Relaxed structures: Ga3As2Sb

Films of Ga3As2Sb with (110) faces were cut to different thicknesses. Each has the bulk's composition, and bare surfaces. Indices refer to the conventional cell of the ordered crystal (Cmc21). The in-plane lattice was held at the bulk's, and all atoms relaxed.

Ga3As2Sb (Cmc21), relaxed in HSE06:
{"group": "Cmc2_1", "cell": {"a": 4.118, "b": 21.375, "c": 6.774}, "sites": [["As", "4a", 0, 0.1156, 0.127], ["As", "4a", 0, 0.2251, 0.6235], ["Ga", "4a", 0, 0.1178, 0.4911], ["Ga", "4a", 0, 0.2231, 0.9947], ["Ga", "4a", 0, 0.4383, 0.5146], ["Sb", "4a", 0, 0.4433, 0.1271]]}

Ga3As2Sb (Cmc21), relaxed in r2SCAN+rVV10:
{"group": "Cmc2_1", "cell": {"a": 4.092, "b": 21.23, "c": 6.74}, "sites": [["As", "4a", 0, 0.1157, 0.1271], ["As", "4a", 0, 0.2252, 0.6237], ["Ga", "4a", 0, 0.118, 0.4907], ["Ga", "4a", 0, 0.2231, 0.9942], ["Ga", "4a", 0, 0.4381, 0.5148], ["Sb", "4a", 0, 0.4433, 0.1274]]}

The (110) surface of Ga3As2Sb (Cmc21), 4.0 Å film, relaxed in HSE06:
12
Lattice="6.7736 0 0 0 10.8841 0 0 0 16.0955" pbc="T T F"
As 4.356 8.413 6.457
As 0.971 6.328 6.773
Sb 4.442 1.642 7.132
Ga 6.589 8.357 7.405
Ga 3.226 6.636 7.646
Ga 3.296 10.236 7.621
Ga 6.613 5.029 8.449
Ga 6.683 1.429 8.474
Ga 3.203 3.308 8.69
Sb 1.055 10.023 8.964
As 4.358 5.337 9.322
As 0.969 3.252 9.638

The (110) surface of Ga3As2Sb (Cmc21), 4.0 Å film, relaxed in PBEsol:
12
Lattice="6.7465 0 0 0 10.8306 0 0 0 16.0955" pbc="T T F"
As 4.342 8.36 6.466
As 0.97 6.307 6.76
Sb 4.425 1.624 7.111
Ga 6.564 8.32 7.432
Ga 3.281 10.175 7.632
Ga 3.208 6.597 7.666
Ga 6.581 5.011 8.43
Ga 6.654 1.432 8.463
Ga 3.191 3.287 8.664
Sb 1.051 9.984 8.985
As 4.343 5.3 9.336
As 0.969 3.247 9.629

The (110) surface of Ga3As2Sb (Cmc21), 4.0 Å film, relaxed in r2SCAN:
12
Lattice="6.7652 0 0 0 10.8558 0 0 0 16.0955" pbc="T T F"
As 4.352 8.387 6.47
As 0.971 6.313 6.782
Sb 4.435 1.636 7.138
Ga 6.581 8.334 7.406
Ga 3.22 6.615 7.648
Ga 3.295 10.204 7.625
Ga 6.603 5.019 8.448
Ga 6.677 1.43 8.47
Ga 3.198 3.301 8.689
Sb 1.053 9.999 8.958
As 4.353 5.322 9.314
As 0.969 3.247 9.625

The (110) surface of Ga3As2Sb (Cmc21), 8.1 Å film, relaxed in HSE06:
24
Lattice="6.7736 0 0 0 10.8841 0 0 0 20.1229" pbc="T T F"
As 4.245 8.533 6.301
As 0.886 6.055 6.863
Ga 6.506 8.165 7.03
Sb 4.202 1.675 7.357
Ga 3.165 6.69 7.412
Ga 3.678 10.067 8.168
Ga 6.584 1.543 8.318
Sb 0.988 10.094 8.291
Ga 0.062 5.495 9.123
As 4.302 5.457 9.179
Ga 3.432 3.135 9.426
As 0.939 3.213 9.673
As 4.326 9.232 10.45
Ga 0.045 9.31 10.697
As 0.915 6.988 10.943
Ga 3.449 6.95 11
Ga 3.197 0.018 11.805
Sb 4.375 2.351 11.832
Ga 0.291 2.378 11.955
Ga 6.552 5.755 12.711
Sb 0.815 10.77 12.766
Ga 3.119 4.28 13.093
As 4.272 6.39 13.26
As 0.858 3.912 13.822

The (110) surface of Ga3As2Sb (Cmc21), 8.1 Å film, relaxed in PBEsol:
24
Lattice="6.7465 0 0 0 10.8306 0 0 0 20.1229" pbc="T T F"
As 4.225 8.499 6.315
As 0.881 6.025 6.877
Ga 6.473 8.125 7.07
Sb 4.173 1.657 7.364
Ga 3.147 6.672 7.441
Ga 3.676 10.009 8.197
Ga 6.547 1.538 8.339
Sb 0.996 10.053 8.298
Ga 0.061 5.486 9.135
As 4.29 5.42 9.179
Ga 3.422 3.109 9.433
As 0.941 3.212 9.665
As 4.314 9.172 10.458
Ga 0.049 9.275 10.689
As 0.917 6.964 10.944
Ga 3.434 6.898 10.988
Ga 3.174 0.015 11.784
Sb 4.369 2.331 11.825
Ga 0.303 2.375 11.926
Ga 6.521 5.712 12.682
Sb 0.8 10.727 12.759
Ga 3.099 4.259 13.053
As 4.254 6.359 13.246
As 0.852 3.885 13.808

The (110) surface of Ga3As2Sb (Cmc21), 8.1 Å film, relaxed in r2SCAN:
24
Lattice="6.7652 0 0 0 10.8558 0 0 0 20.1229" pbc="T T F"
As 4.243 8.498 6.32
As 0.887 6.036 6.878
Ga 6.5 8.137 7.037
Sb 4.196 1.675 7.368
Ga 3.162 6.66 7.421
Ga 3.667 10.038 8.173
Ga 6.578 1.547 8.317
Sb 0.986 10.075 8.277
Ga 0.06 5.478 9.131
As 4.298 5.437 9.183
Ga 3.425 3.125 9.441
As 0.939 3.204 9.674
As 4.321 9.209 10.449
Ga 0.043 9.288 10.682
As 0.915 6.976 10.94
Ga 3.442 6.935 10.992
Ga 3.195 0.01 11.805
Sb 4.368 2.338 11.846
Ga 0.284 2.374 11.95
Ga 6.545 5.753 12.702
Sb 0.813 10.738 12.755
Ga 3.117 4.276 13.086
As 4.27 6.376 13.245
As 0.861 3.915 13.803

The (110) surface of Ga3As2Sb (Cmc21), 12.1 Å film, relaxed in HSE06:
36
Lattice="6.7736 0 0 0 10.8841 0 0 0 24.1502" pbc="T T F"
As 4.215 8.542 6.323
As 0.867 6.054 6.892
Ga 6.484 8.159 6.999
Sb 4.164 1.671 7.341
Ga 3.144 6.698 7.434
Sb 0.973 10.104 8.214
Ga 3.66 10.074 8.203
Ga 6.541 1.544 8.304
Ga 0.024 5.493 9.145
As 4.273 5.449 9.202
Ga 3.394 3.126 9.41
As 0.908 3.225 9.644
Ga 0.003 9.203 10.55
As 4.301 9.245 10.473
As 0.896 6.943 10.97
Ga 3.412 6.977 10.974
Sb 4.295 2.359 11.777
Ga 0.156 2.469 11.886
Ga 3.543 10.757 12.265
Sb 0.909 10.867 12.373
Ga 0.025 6.249 13.176
As 4.283 6.283 13.18
Ga 3.389 4.022 13.601
As 0.915 3.981 13.677
As 4.295 10.001 14.506
Ga 0.007 10.1 14.74
As 0.886 7.776 14.948
Ga 3.41 7.733 15.005
Ga 3.154 0.798 15.847
Sb 4.36 3.121 15.936
Ga 0.273 3.152 15.947
Ga 6.531 6.528 16.717
Sb 0.777 0.671 16.809
Ga 3.097 5.067 17.151
As 4.254 7.171 17.258
As 0.828 4.684 17.827

The (110) surface of Ga3As2Sb (Cmc21), 12.1 Å film, relaxed in PBEsol:
36
Lattice="6.7465 0 0 0 10.8306 0 0 0 24.1502" pbc="T T F"
As 4.196 8.506 6.348
As 0.864 6.022 6.915
Ga 6.452 8.117 7.05
Sb 4.135 1.654 7.355
Ga 3.127 6.679 7.475
Ga 3.657 10.017 8.237
Sb 0.98 10.063 8.231
Ga 6.501 1.535 8.336
As 4.258 5.412 9.215
Ga 0.02 5.475 9.16
Ga 3.378 3.101 9.42
As 0.905 3.217 9.653
As 4.289 9.191 10.487
Ga 0.007 9.159 10.552
As 0.897 6.909 10.976
Ga 3.398 6.934 10.976
Sb 4.28 2.345 11.777
Ga 0.159 2.46 11.883
Ga 3.532 10.701 12.268
Sb 0.907 10.816 12.373
Ga 0.025 6.227 13.174
As 4.27 6.252 13.174
Ga 3.38 4.002 13.598
As 0.916 3.97 13.663
As 4.278 9.944 14.497
Ga 0.005 10.059 14.73
As 0.885 7.748 14.935
Ga 3.393 7.686 14.99
Ga 3.128 0.795 15.814
Ga 0.283 3.144 15.913
Sb 4.353 3.097 15.92
Ga 6.5 6.481 16.675
Sb 0.761 0.676 16.796
Ga 3.079 5.043 17.1
As 4.237 7.139 17.235
As 0.822 4.654 17.802

The (110) surface of Ga3As2Sb (Cmc21), 12.1 Å film, relaxed in r2SCAN:
36
Lattice="6.7652 0 0 0 10.8558 0 0 0 24.1502" pbc="T T F"
As 4.214 8.509 6.346
As 0.869 6.038 6.911
Ga 6.478 8.133 7.012
Sb 4.159 1.669 7.354
Ga 3.141 6.672 7.447
Ga 3.65 10.044 8.215
Sb 0.971 10.084 8.212
Ga 6.535 1.548 8.309
As 4.268 5.432 9.21
Ga 0.021 5.478 9.156
Ga 3.387 3.12 9.421
As 0.908 3.218 9.648
Ga 0.001 9.18 10.547
As 4.297 9.219 10.479
As 0.896 6.927 10.973
Ga 3.407 6.957 10.977
Sb 4.291 2.352 11.782
Ga 0.155 2.466 11.884
Ga 3.538 10.725 12.266
Sb 0.908 10.839 12.368
Ga 0.024 6.234 13.173
As 4.279 6.264 13.177
Ga 3.384 4.011 13.603
As 0.915 3.973 13.671
As 4.29 9.973 14.502
Ga 0.004 10.072 14.729
As 0.886 7.759 14.94
Ga 3.404 7.713 14.994
Ga 3.152 0.788 15.841
Ga 0.267 3.147 15.935
Sb 4.353 3.107 15.938
Ga 6.524 6.519 16.703
Sb 0.777 0.667 16.796
Ga 3.095 5.058 17.138
As 4.251 7.153 17.239
As 0.831 4.682 17.804

The (110) surface of Ga3As2Sb (Cmc21), 12.1 Å film, relaxed in r2SCAN+rVV10:
36
Lattice="6.7405 0 0 0 10.8105 0 0 0 24.1502" pbc="T T F"
As 4.196 8.476 6.358
As 0.863 6 6.923
Ga 6.454 8.095 7.03
Sb 4.139 1.667 7.358
Ga 3.129 6.642 7.462
Sb 0.969 10.042 8.228
Ga 3.64 10.004 8.227
Ga 6.506 1.543 8.321
As 4.254 5.408 9.222
Ga 0.021 5.455 9.167
Ga 3.374 3.104 9.428
As 0.905 3.205 9.66
As 4.283 9.18 10.482
Ga 0.002 9.142 10.554
As 0.895 6.896 10.977
Ga 3.394 6.927 10.981
Sb 4.277 2.341 11.781
Ga 0.156 2.457 11.887
Ga 3.527 10.68 12.263
Sb 0.907 10.795 12.369
Ga 0.024 6.209 13.17
As 4.265 6.24 13.173
Ga 3.372 3.995 13.596
As 0.913 3.956 13.668
As 4.276 9.931 14.491
Ga 0.004 10.032 14.722
As 0.884 7.728 14.928
Ga 3.391 7.681 14.983
Ga 3.136 0.783 15.829
Ga 0.269 3.132 15.923
Sb 4.34 3.094 15.923
Ga 6.499 6.494 16.688
Sb 0.768 0.659 16.792
Ga 3.084 5.041 17.121
As 4.234 7.137 17.227
As 0.826 4.661 17.792
